Relaxed structures: InGa4P3As2

Films of InGa4P3As2 with (11-20) faces were cut to different thicknesses. Each has the bulk's composition, and bare surfaces. Indices refer to the conventional cell of the ordered crystal (R3m). The in-plane lattice was held at the bulk's, and all atoms relaxed.

The (11-20) surface of InGa4P3As2 (R3m), 4.0 Å film, relaxed in PBEsol (VASP):
20
Lattice="16.3919 0 0 -0.9608 6.8064 0 0 0 14.9843" pbc="T T F"
P 10.902 0.267 6.142
As 13.653 3.022 6.226
As 6.801 4.11 6.191
P 3.959 1.467 6.408
P 0.151 5.674 6.414
Ga 12.907 0.891 7.14
Ga 15.778 3.634 7.225
In 9.084 4.946 7.177
Ga 6.034 2.06 7.265
Ga 2.224 6.259 7.267
Ga 2.705 2.856 7.718
Ga 5.554 5.464 7.719
Ga 16.259 0.23 7.76
In 9.565 1.543 7.807
Ga 12.426 4.294 7.844
P 0.631 2.271 8.57
P 3.479 4.87 8.577
As 7.282 0.707 8.793
P 10.421 3.67 8.842
As 13.172 6.425 8.758

The (11-20) surface of InGa4P3As2 (R3m), 6.0 Å film, relaxed in PBEsol (VASP):
30
Lattice="16.3919 0 0 -0.9608 6.8064 0 0 0 16.9686" pbc="T T F"
P 10.761 0.432 6.152
As 13.565 3.132 6.234
As 6.549 4.391 6.223
P 3.751 1.653 6.383
P 0.03 5.79 6.377
In 9.07 4.906 6.731
Ga 12.937 0.859 6.821
Ga 5.969 2.13 6.876
Ga 15.845 3.592 6.92
Ga 2.226 6.267 6.943
As 7.267 0.804 8.484
In 9.906 1.18 8.484
P 0.628 2.253 8.484
Ga 2.99 2.558 8.484
P 10.42 3.658 8.484
Ga 12.786 3.909 8.484
P 3.432 4.927 8.484
Ga 5.81 5.176 8.484
As 13.209 6.352 8.484
Ga -0.728 6.68 8.484
Ga 15.845 3.592 10.049
Ga 2.226 6.267 10.026
Ga 12.937 0.859 10.148
Ga 5.969 2.13 10.093
In 9.07 4.906 10.238
P 3.751 1.653 10.585
P 0.03 5.79 10.592
As 13.565 3.132 10.735
As 6.549 4.391 10.746
P 10.761 0.432 10.816

The (11-20) surface of InGa4P3As2 (R3m), 7.9 Å film, relaxed in PBEsol (VASP):
40
Lattice="16.3919 0 0 -0.9608 6.8064 0 0 0 18.953" pbc="T T F"
P 10.78 0.427 6.062
As 13.584 3.131 6.202
As 6.525 4.386 6.176
P 3.74 1.644 6.419
P 0.036 5.787 6.425
In 9.006 4.973 6.806
Ga 12.902 0.9 6.885
Ga 5.928 2.177 6.982
Ga 15.806 3.625 7.05
Ga 2.197 6.293 7.092
In 9.828 1.265 8.278
Ga 12.689 4.001 8.333
Ga 2.939 2.614 8.425
Ga 5.752 5.261 8.352
Ga -0.806 6.751 8.416
As 7.226 0.857 8.534
P 10.355 3.714 8.504
As 13.151 6.409 8.536
P 0.592 2.296 8.559
P 3.407 4.959 8.56
P 10.835 0.311 10.449
P 3.887 1.555 10.393
As 13.631 3.006 10.417
As 6.745 4.26 10.419
P 0.111 5.699 10.394
Ga -0.326 3.347 10.537
Ga 2.459 6.017 10.527
Ga 13.17 0.598 10.62
Ga 6.232 1.858 10.601
In 9.348 4.669 10.675
Ga 16.286 0.222 11.902
Ga 2.677 2.89 11.861
Ga 5.448 5.58 11.971
In 9.486 1.569 12.147
Ga 12.422 4.303 12.068
P 0.516 2.384 12.528
P 3.259 5.047 12.534
As 7.005 0.982 12.777
As 13.104 6.534 12.751
P 10.299 3.83 12.891
